Relaxed structures: Cs2Ge3Te5

In Cs2Ge3Te5, one Ge atom in 9 (6-fold site) was replaced by Al, Si or Tl. All runs used one cell of 30 atoms, in which the atoms and the lattice relaxed.

Cs2Ge3Te5 (C2/m), relaxed in r2SCAN+D3(BJ) (our DFT code):
{"group": "C2/m", "cell": {"a": 17.615, "b": 4.342, "c": 11.238, "beta": 118.7}, "sites": [["Cs", "4i", 0.1858, 0, 0.7375], ["Ge", "2a", 0, 0, 0], ["Ge", "4i", 0.045, 0.5, 0.3013], ["Te", "2d", 0, 0.5, 0.5], ["Te", "4i", 0.0936, 0.5, 0.9404], ["Te", "4i", 0.1377, 0, 0.2894]]}

Cs2Ge3Te5 (C2/m), relaxed in HSE06 (VASP):
{"group": "C2/m", "cell": {"a": 17.685, "b": 4.348, "c": 11.345, "beta": 117.35}, "sites": [["Cs", "4i", 0.1849, 0, 0.7353], ["Ge", "2a", 0, 0, 0], ["Ge", "4i", 0.0407, 0.5, 0.2958], ["Te", "2d", 0, 0.5, 0.5], ["Te", "4i", 0.0933, 0.5, 0.9409], ["Te", "4i", 0.1321, 0, 0.281]]}

Cs2Ge3Te5 (C2/m), relaxed in LDA (CP2K):
{"group": "C2/m", "cell": {"a": 17.208, "b": 4.321, "c": 11.034, "beta": 119.06}, "sites": [["Cs", "4i", 0.183, 0, 0.7395], ["Ge", "2a", 0, 0, 0], ["Ge", "4i", 0.049, 0.5, 0.3034], ["Te", "2d", 0, 0.5, 0.5], ["Te", "4i", 0.0943, 0.5, 0.9417], ["Te", "4i", 0.1423, 0, 0.2905]]}

Al substituting for Ge (6-fold site) in Cs2Ge3Te5 (C2/m), 1 in 9, relaxed in r2SCAN (our DFT code):
{"group": "C2/m", "cell": {"a": 17.608, "b": 13.351, "c": 11.272, "beta": 117.87}, "sites": [["Al", "2a", 0, 0, 0], ["Cs", "4i", 0.1868, 0, 0.7358], ["Cs", "8j", 0.1832, 0.3311, 0.7362], ["Ge", "4g", 0, 0.3336, 0], ["Ge", "4i", 0.0466, 0.5, 0.3013], ["Ge", "8j", 0.0488, 0.166, 0.3036], ["Te", "2d", 0, 0.5, 0.5], ["Te", "4h", 0, 0.1638, 0.5], ["Te", "4i", 0.0919, 0.5, 0.9382], ["Te", "4i", 0.1319, 0, 0.2707], ["Te", "8j", 0.0877, 0.1553, 0.9392], ["Te", "8j", 0.1356, 0.3326, 0.2891]]}

Al substituting for Ge (6-fold site) in Cs2Ge3Te5 (C2/m), 1 in 9, relaxed in PBEsol (our DFT code):
{"group": "C2/m", "cell": {"a": 17.284, "b": 13.181, "c": 11.123, "beta": 118.06}, "sites": [["Al", "2a", 0, 0, 0], ["Cs", "4i", 0.185, 0, 0.7386], ["Cs", "8j", 0.1816, 0.3313, 0.7399], ["Ge", "4g", 0, 0.3328, 0], ["Ge", "4i", 0.0486, 0.5, 0.3013], ["Ge", "8j", 0.0515, 0.1664, 0.3048], ["Te", "2d", 0, 0.5, 0.5], ["Te", "4h", 0, 0.164, 0.5], ["Te", "4i", 0.0932, 0.5, 0.9413], ["Te", "4i", 0.1354, 0, 0.2699], ["Te", "8j", 0.0889, 0.1562, 0.941], ["Te", "8j", 0.1391, 0.333, 0.287]]}

Al substituting for Ge (6-fold site) in Cs2Ge3Te5 (C2/m), 1 in 9, relaxed in HSE06 (VASP):
{"group": "C2/m", "cell": {"a": 17.551, "b": 13.287, "c": 11.283, "beta": 117.38}, "sites": [["Al", "2a", 0, 0, 0], ["Cs", "4i", 0.1862, 0, 0.7372], ["Cs", "8j", 0.1823, 0.3314, 0.7358], ["Ge", "4g", 0, 0.3333, 0], ["Ge", "4i", 0.0459, 0.5, 0.2995], ["Ge", "8j", 0.0476, 0.166, 0.3014], ["Te", "2d", 0, 0.5, 0.5], ["Te", "4h", 0, 0.1638, 0.5], ["Te", "4i", 0.0916, 0.5, 0.9381], ["Te", "4i", 0.1298, 0, 0.2662], ["Te", "8j", 0.0874, 0.1551, 0.9398], ["Te", "8j", 0.1341, 0.3323, 0.2851]]}

Al substituting for Ge (6-fold site) in Cs2Ge3Te5 (C2/m), 1 in 9, relaxed in LDA (CP2K):
{"group": "C2/m", "cell": {"a": 17.12, "b": 13.116, "c": 11.015, "beta": 119.43}, "sites": [["Al", "2a", 0, 0, 0], ["Cs", "4i", 0.1841, 0, 0.7409], ["Cs", "8j", 0.1814, 0.3312, 0.7428], ["Ge", "4g", 0, 0.3328, 0], ["Ge", "4i", 0.0528, 0.5, 0.3072], ["Ge", "8j", 0.0564, 0.1664, 0.3113], ["Te", "2d", 0, 0.5, 0.5], ["Te", "4h", 0, 0.1642, 0.5], ["Te", "4i", 0.0929, 0.5, 0.9402], ["Te", "4i", 0.1409, 0, 0.2773], ["Te", "8j", 0.0882, 0.1563, 0.9395], ["Te", "8j", 0.1448, 0.3331, 0.2952]]}

Si substituting for Ge (6-fold site) in Cs2Ge3Te5 (C2/m), 1 in 9, relaxed in r2SCAN (our DFT code):
{"group": "C2/m", "cell": {"a": 17.746, "b": 13.104, "c": 11.287, "beta": 117.76}, "sites": [["Cs", "4i", 0.186, 0, 0.7353], ["Cs", "8j", 0.1849, 0.3325, 0.7356], ["Ge", "4g", 0, 0.3322, 0], ["Ge", "4i", 0.0428, 0.5, 0.2988], ["Ge", "8j", 0.0427, 0.1656, 0.2973], ["Si", "2a", 0, 0, 0], ["Te", "2d", 0, 0.5, 0.5], ["Te", "4h", 0, 0.1659, 0.5], ["Te", "4i", 0.0928, 0.5, 0.9397], ["Te", "4i", 0.1325, 0, 0.2754], ["Te", "8j", 0.0921, 0.1614, 0.9423], ["Te", "8j", 0.134, 0.3333, 0.2854]]}

Si substituting for Ge (6-fold site) in Cs2Ge3Te5 (C2/m), 1 in 9, relaxed in PBEsol (our DFT code):
{"group": "C2/m", "cell": {"a": 17.394, "b": 12.964, "c": 11.119, "beta": 117.82}, "sites": [["Cs", "4i", 0.1842, 0, 0.7383], ["Cs", "8j", 0.1827, 0.3323, 0.739], ["Ge", "4g", 0, 0.3319, 0], ["Ge", "4i", 0.0458, 0.5, 0.2993], ["Ge", "8j", 0.0459, 0.1655, 0.2981], ["Si", "2a", 0, 0, 0], ["Te", "2d", 0, 0.5, 0.5], ["Te", "4h", 0, 0.1657, 0.5], ["Te", "4i", 0.0938, 0.5, 0.9424], ["Te", "4i", 0.1355, 0, 0.2708], ["Te", "8j", 0.0927, 0.1601, 0.945], ["Te", "8j", 0.1377, 0.3333, 0.2831]]}

Si substituting for Ge (6-fold site) in Cs2Ge3Te5 (C2/m), 1 in 9, relaxed in HSE06 (VASP):
{"group": "C2/m", "cell": {"a": 17.667, "b": 13.022, "c": 11.29, "beta": 117.23}, "sites": [["Cs", "4i", 0.1856, 0, 0.7362], ["Cs", "8j", 0.184, 0.3324, 0.7359], ["Ge", "4g", 0, 0.3318, 0], ["Ge", "4i", 0.0417, 0.5, 0.2965], ["Ge", "8j", 0.0415, 0.1652, 0.2948], ["Si", "2a", 0, 0, 0], ["Te", "2d", 0, 0.5, 0.5], ["Te", "4h", 0, 0.1654, 0.5], ["Te", "4i", 0.0929, 0.5, 0.9403], ["Te", "4i", 0.1308, 0, 0.2698], ["Te", "8j", 0.092, 0.1604, 0.9436], ["Te", "8j", 0.1326, 0.3332, 0.2816]]}

Si substituting for Ge (6-fold site) in Cs2Ge3Te5 (C2/m), 1 in 9, relaxed in LDA (CP2K):
{"group": "C2/m", "cell": {"a": 17.206, "b": 12.941, "c": 11.008, "beta": 118.96}, "sites": [["Cs", "4i", 0.1837, 0, 0.7394], ["Cs", "8j", 0.1819, 0.3322, 0.741], ["Ge", "4g", 0, 0.332, 0], ["Ge", "4i", 0.0499, 0.5, 0.3044], ["Ge", "8j", 0.0501, 0.1656, 0.3033], ["Si", "2a", 0, 0, 0], ["Te", "2d", 0, 0.5, 0.5], ["Te", "4h", 0, 0.1656, 0.5], ["Te", "4i", 0.0935, 0.5, 0.9413], ["Te", "4i", 0.1404, 0, 0.2781], ["Te", "8j", 0.0927, 0.1604, 0.9433], ["Te", "8j", 0.1426, 0.3332, 0.2904]]}

Tl substituting for Ge (6-fold site) in Cs2Ge3Te5 (C2/m), 1 in 9, relaxed in r2SCAN (our DFT code):
{"group": "C2/m", "cell": {"a": 17.79, "b": 13.263, "c": 11.328, "beta": 118.17}, "sites": [["Cs", "4i", 0.1807, 0, 0.7285], ["Cs", "8j", 0.1909, 0.3381, 0.7299], ["Ge", "4g", 0, 0.3354, 0], ["Ge", "4i", 0.0404, 0.5, 0.2958], ["Ge", "8j", 0.0414, 0.1714, 0.2997], ["Te", "2d", 0, 0.5, 0.5], ["Te", "4h", 0, 0.1748, 0.5], ["Te", "4i", 0.0942, 0.5, 0.9436], ["Te", "4i", 0.1386, 0, 0.3264], ["Te", "8j", 0.0981, 0.1843, 0.9322], ["Te", "8j", 0.1331, 0.337, 0.2862], ["Tl", "2a", 0, 0, 0]]}

Tl substituting for Ge (6-fold site) in Cs2Ge3Te5 (C2/m), 1 in 9, relaxed in PBEsol (our DFT code):
{"group": "C2/m", "cell": {"a": 17.38, "b": 13.209, "c": 11.1, "beta": 118.38}, "sites": [["Cs", "4i", 0.1775, 0, 0.7311], ["Cs", "8j", 0.1888, 0.3383, 0.7321], ["Ge", "4g", 0, 0.3362, 0], ["Ge", "4i", 0.0444, 0.5, 0.2972], ["Ge", "8j", 0.0458, 0.1721, 0.3007], ["Te", "2d", 0, 0.5, 0.5], ["Te", "4h", 0, 0.1753, 0.5], ["Te", "4i", 0.0957, 0.5, 0.9454], ["Te", "4i", 0.142, 0, 0.3246], ["Te", "8j", 0.0985, 0.1845, 0.9366], ["Te", "8j", 0.1376, 0.3378, 0.2859], ["Tl", "2a", 0, 0, 0]]}

Tl substituting for Ge (6-fold site) in Cs2Ge3Te5 (C2/m), 1 in 9, relaxed in r2SCAN+D3(BJ) (our DFT code):
{"group": "C2/m", "cell": {"a": 17.619, "b": 13.16, "c": 11.251, "beta": 118.84}, "sites": [["Cs", "4i", 0.181, 0, 0.7321], ["Cs", "8j", 0.191, 0.3386, 0.7317], ["Ge", "4g", 0, 0.3353, 0], ["Ge", "4i", 0.0428, 0.5, 0.2982], ["Ge", "8j", 0.0433, 0.1712, 0.3017], ["Te", "2d", 0, 0.5, 0.5], ["Te", "4h", 0, 0.1746, 0.5], ["Te", "4i", 0.0949, 0.5, 0.9438], ["Te", "4i", 0.1423, 0, 0.3306], ["Te", "8j", 0.0991, 0.184, 0.9332], ["Te", "8j", 0.1365, 0.3366, 0.2897], ["Tl", "2a", 0, 0, 0]]}

Tl substituting for Ge (6-fold site) in Cs2Ge3Te5 (C2/m), 1 in 9, relaxed in HSE06 (VASP):
{"group": "C2/m", "cell": {"a": 17.761, "b": 13.182, "c": 11.33, "beta": 117.83}, "sites": [["Cs", "4i", 0.1797, 0, 0.7267], ["Cs", "8j", 0.1902, 0.3379, 0.7308], ["Ge", "4g", 0, 0.3355, 0], ["Ge", "4i", 0.0393, 0.5, 0.2936], ["Ge", "8j", 0.0404, 0.1715, 0.2983], ["Te", "2d", 0, 0.5, 0.5], ["Te", "4h", 0, 0.1751, 0.5], ["Te", "4i", 0.0943, 0.5, 0.9447], ["Te", "4i", 0.1371, 0, 0.3233], ["Te", "8j", 0.0981, 0.1847, 0.9321], ["Te", "8j", 0.1317, 0.3368, 0.2832], ["Tl", "2a", 0, 0, 0]]}

Tl substituting for Ge (6-fold site) in Cs2Ge3Te5 (C2/m), 1 in 9, relaxed in LDA (CP2K):
{"group": "C2/m", "cell": {"a": 17.156, "b": 13.156, "c": 11.014, "beta": 119.41}, "sites": [["Cs", "4i", 0.1773, 0, 0.7333], ["Cs", "8j", 0.188, 0.3389, 0.7344], ["Ge", "4g", 0, 0.3358, 0], ["Ge", "4i", 0.0485, 0.5, 0.3021], ["Ge", "8j", 0.0499, 0.1717, 0.3057], ["Te", "2d", 0, 0.5, 0.5], ["Te", "4h", 0, 0.1753, 0.5], ["Te", "4i", 0.0957, 0.5, 0.9432], ["Te", "4i", 0.1478, 0, 0.3307], ["Te", "8j", 0.0979, 0.1828, 0.9359], ["Te", "8j", 0.1427, 0.3374, 0.2926], ["Tl", "2a", 0, 0, 0]]}
